Relaxed structures: UNi5

Biaxial strain was applied to UNi5 in the (111) plane. Positive strain is tensile. The atoms and the rest of the lattice relaxed, so that the only stress is the imposed one.

UNi5 (F-43m), relaxed in r2SCAN (our DFT code):
{"group": "F-43m", "cell": {"a": 6.696}, "sites": [["Ni", "4c", 0.25, 0.25, 0.25], ["Ni", "16e", 0.1241, 0.1241, 0.6241], ["U", "4a", 0, 0, 0]]}

UNi5 (F-43m), relaxed in LDA+SOC (our DFT code):
{"group": "F-43m", "cell": {"a": 6.606}, "sites": [["Ni", "4d", 0.25, 0.25, 0.75], ["Ni", "16e", 0.1241, 0.1241, 0.3759], ["U", "4a", 0, 0, 0]]}

UNi5 (F-43m), relaxed in BEEF-vdW (VASP):
{"group": "F-43m", "cell": {"a": 6.806}, "sites": [["Ni", "4d", 0.25, 0.25, 0.75], ["Ni", "16e", 0.1242, 0.1242, 0.3758], ["U", "4a", 0, 0, 0]]}

UNi5 (F-43m), relaxed in r2SCAN+SOC (our DFT code):
{"group": "F-43m", "cell": {"a": 6.695}, "sites": [["Ni", "4c", 0.25, 0.25, 0.25], ["Ni", "16e", 0.1241, 0.1241, 0.6241], ["U", "4a", 0, 0, 0]]}

UNi5 (F-43m), +1.5% biaxial strain in the (111) plane, relaxed in r2SCAN (our DFT code):
{"group": "R3m", "cell": {"a": 4.806, "c": 11.441}, "sites": [["Ni", "3a", 0, 0, 0.3758], ["Ni", "3a", 0, 0, 0.7502], ["Ni", "9b", 0.1681, 0.3361, 0.2083], ["U", "3a", 0, 0, 0.9992]]}

UNi5 (F-43m), +1.5% biaxial strain in the (111) plane, relaxed in PBEsol (our DFT code):
{"group": "R3m", "cell": {"a": 4.788, "c": 11.402}, "sites": [["Ni", "3a", 0, 0, 0.3757], ["Ni", "3a", 0, 0, 0.75], ["Ni", "9b", 0.168, 0.336, 0.2083], ["U", "3a", 0, 0, 0.9992]]}

UNi5 (F-43m), +1.5% biaxial strain in the (111) plane, relaxed in LDA+SOC (our DFT code):
{"group": "R3m", "cell": {"a": 4.741, "c": 11.289}, "sites": [["Ni", "3a", 0, 0, 0.3758], ["Ni", "3a", 0, 0, 0.75], ["Ni", "9b", 0.168, 0.336, 0.2083], ["U", "3a", 0, 0, 0.9992]]}

UNi5 (F-43m), +1.5% biaxial strain in the (111) plane, relaxed in r2SCAN+SOC (our DFT code):
{"group": "R3m", "cell": {"a": 4.805, "c": 11.441}, "sites": [["Ni", "3a", 0, 0, 0.2499], ["Ni", "3a", 0, 0, 0.6242], ["Ni", "9b", 0.0027, 0.5014, 0.125], ["U", "3a", 0, 0, 0.0008]]}

UNi5 (F-43m), +3% biaxial strain in the (111) plane, relaxed in r2SCAN (our DFT code):
{"group": "R3m", "cell": {"a": 4.877, "c": 11.296}, "sites": [["Ni", "3a", 0, 0, 0.3756], ["Ni", "3a", 0, 0, 0.751], ["Ni", "9b", 0.1683, 0.3365, 0.2084], ["U", "3a", 0, 0, 0.9983]]}

UNi5 (F-43m), +3% biaxial strain in the (111) plane, relaxed in PBEsol (our DFT code):
{"group": "R3m", "cell": {"a": 4.859, "c": 11.26}, "sites": [["Ni", "3a", 0, 0, 0.3756], ["Ni", "3a", 0, 0, 0.7506], ["Ni", "9b", 0.1682, 0.3364, 0.2085], ["U", "3a", 0, 0, 0.9984]]}

UNi5 (F-43m), +3% biaxial strain in the (111) plane, relaxed in LDA+SOC (our DFT code):
{"group": "R3m", "cell": {"a": 4.811, "c": 11.145}, "sites": [["Ni", "3a", 0, 0, 0.3756], ["Ni", "3a", 0, 0, 0.7503], ["Ni", "9b", 0.1682, 0.3364, 0.2086], ["U", "3a", 0, 0, 0.9983]]}

UNi5 (F-43m), +3% biaxial strain in the (111) plane, relaxed in r2SCAN+SOC (our DFT code):
{"group": "R3m", "cell": {"a": 4.876, "c": 11.298}, "sites": [["Ni", "3a", 0, 0, 0.3757], ["Ni", "3a", 0, 0, 0.7507], ["Ni", "9b", 0.1682, 0.3364, 0.2084], ["U", "3a", 0, 0, 0.9984]]}

UNi5 (F-43m), +4.5% biaxial strain in the (111) plane, relaxed in r2SCAN (our DFT code):
{"group": "R3m", "cell": {"a": 4.948, "c": 11.155}, "sites": [["Ni", "3a", 0, 0, 0.2478], ["Ni", "3a", 0, 0, 0.6247], ["Ni", "9b", 0.0036, 0.5018, 0.1249], ["U", "3a", 0, 0, 0.0027]]}

UNi5 (F-43m), +4.5% biaxial strain in the (111) plane, relaxed in PBEsol (our DFT code):
{"group": "R3m", "cell": {"a": 4.929, "c": 11.122}, "sites": [["Ni", "3a", 0, 0, 0.3753], ["Ni", "3a", 0, 0, 0.7515], ["Ni", "9b", 0.1684, 0.3368, 0.2086], ["U", "3a", 0, 0, 0.9974]]}

UNi5 (F-43m), +4.5% biaxial strain in the (111) plane, relaxed in LDA+SOC (our DFT code):
{"group": "R3m", "cell": {"a": 4.881, "c": 11.005}, "sites": [["Ni", "3a", 0, 0, 0.3754], ["Ni", "3a", 0, 0, 0.751], ["Ni", "9b", 0.1684, 0.3369, 0.2087], ["U", "3a", 0, 0, 0.9974]]}

UNi5 (F-43m), +4.5% biaxial strain in the (111) plane, relaxed in BEEF-vdW (VASP):
{"group": "R3m", "cell": {"a": 5.029, "c": 11.366}, "sites": [["Ni", "3a", 0, 0, 0.2494], ["Ni", "3a", 0, 0, 0.6247], ["Ni", "9b", 0.0034, 0.5017, 0.1246], ["U", "3a", 0, 0, 0.0021]]}

UNi5 (F-43m), +4.5% biaxial strain in the (111) plane, relaxed in r2SCAN+SOC (our DFT code):
{"group": "R3m", "cell": {"a": 4.947, "c": 11.16}, "sites": [["Ni", "3a", 0, 0, 0.3754], ["Ni", "3a", 0, 0, 0.7516], ["Ni", "9b", 0.1684, 0.3369, 0.2085], ["U", "3a", 0, 0, 0.9975]]}

UNi5 (F-43m), +4.5% biaxial strain in the (111) plane, other dimensions held, relaxed in r2SCAN (our DFT code):
{"group": "R3m", "cell": {"a": 4.948, "c": 11.597}, "sites": [["Ni", "3a", 0, 0, 0.249], ["Ni", "3a", 0, 0, 0.6245], ["Ni", "9b", 0.0029, 0.5015, 0.1251], ["U", "3a", 0, 0, 0.0013]]}

UNi5 (F-43m), +4.5% biaxial strain in the (111) plane, other dimensions held, relaxed in PBEsol (our DFT code):
{"group": "R3m", "cell": {"a": 4.929, "c": 11.554}, "sites": [["Ni", "3a", 0, 0, 0.3755], ["Ni", "3a", 0, 0, 0.7505], ["Ni", "9b", 0.1681, 0.3361, 0.2084], ["U", "3a", 0, 0, 0.9987]]}

UNi5 (F-43m), +4.5% biaxial strain in the (111) plane, other dimensions held, relaxed in LDA+SOC (our DFT code):
{"group": "R3m", "cell": {"a": 4.881, "c": 11.442}, "sites": [["Ni", "3a", 0, 0, 0.3756], ["Ni", "3a", 0, 0, 0.7503], ["Ni", "9b", 0.1681, 0.3362, 0.2085], ["U", "3a", 0, 0, 0.9987]]}

UNi5 (F-43m), +4.5% biaxial strain in the (111) plane, other dimensions held, relaxed in r2SCAN+SOC (our DFT code):
{"group": "R3m", "cell": {"a": 4.947, "c": 11.596}, "sites": [["Ni", "3a", 0, 0, 0.3756], ["Ni", "3a", 0, 0, 0.7507], ["Ni", "9b", 0.1681, 0.3362, 0.2083], ["U", "3a", 0, 0, 0.9987]]}
